Computed properties of MgAuB4 (P6/mmm)

MgAuB4 was derived from MgB2 (P6/mmm) by making a 1 + 1 superlattice of Mg and Au (0001) planes.

VASP relaxed the cell in r2SCAN, with PBE PAW potentials (B, Mg, Au), a 520 eV cutoff, Gaussian smearing of 0.1 eV. That geometry also served for the hybrid HSE06 (VASP). A copy was also relaxed with PBEsol (VASP).

Computing times, on virtual CPUs of a shared Intel Xeon server
Method | k-points | One run
r2SCAN (VASP) | 15×15×6 | not given
r2SCAN (GPAW) | 15×15×6 | 3.9 min on 2 CPUs
PBEsol (VASP) | 15×15×6 | not given
TPSS (Quantum ESPRESSO) | 15×15×6 | not given
TM (VASP) | 15×15×6 | not given
HSE06 (VASP) | 14×14×6 | not given
RPA@r2SCAN (VASP) | n/a | not given
One run is the wall time to compute the 6-atom cell from scratch, at fixed geometry with those k-points, plus any analysis of its bands, orbitals and charges, which differs between methods. HSE06 (VASP) takes its exact exchange from every second k-point along each axis. The RPA's time for a cell covers about twenty starts of its program, on the primitive cell and several k-meshes, which count as one run.

A machine-learned potential finds that this structure, once disturbed, distorts and gains at least 99 meV per atom. HSE06 tends to make a metal's bands too wide and its moments too large, so a GGA is often nearer to measurement. The density of states is a broadened average over interpolated bands, and can be 20% or more from the value at the Fermi level itself.

The crystal is hexagonal (P6/mmm). Its primitive cell in JSON:
{"lattice_angstrom": [[3.0772, 0.0, 0.0], [-1.5386, 2.6649, 0.0], [0.0, 0.0, 7.286]], "species": ["B", "B", "B", "B", "Au", "Mg"], "fractional": [[0.3333, 0.6667, 0.2691], [0.3333, 0.6667, 0.7309], [0.6667, 0.3333, 0.2691], [0.6667, 0.3333, 0.7309], [0.0, 0.0, 0.0], [0.0, 0.0, 0.5]]}

Property | r2SCAN | HSE06 | PBEsol
Formation energy (eV/atom) | 0.253 | n/a | 0.252
Volume per atom (Å³) | 9.96 | n/a | 9.76
Density of states within 0.4 eV of E_F (states/eV per atom) | 0.26 | 0.19 | 0.28

It has no band gap in r2SCAN, and the states at the Fermi level are mainly B p and Au d. It has none in HSE06 either.

At 0 K, PBEsol finds it unstable against strain. In r2SCAN it is unstable against its elements. The RPA's numerical error is about 5 meV per atom in a crystal with a clear gap and 15 in one without, or at times three times that, so it doesn't resolve smaller differences. In RPA@r2SCAN (VASP), at the r2SCAN geometry, this crystal's formation energy from the elements is 0.248 eV/atom.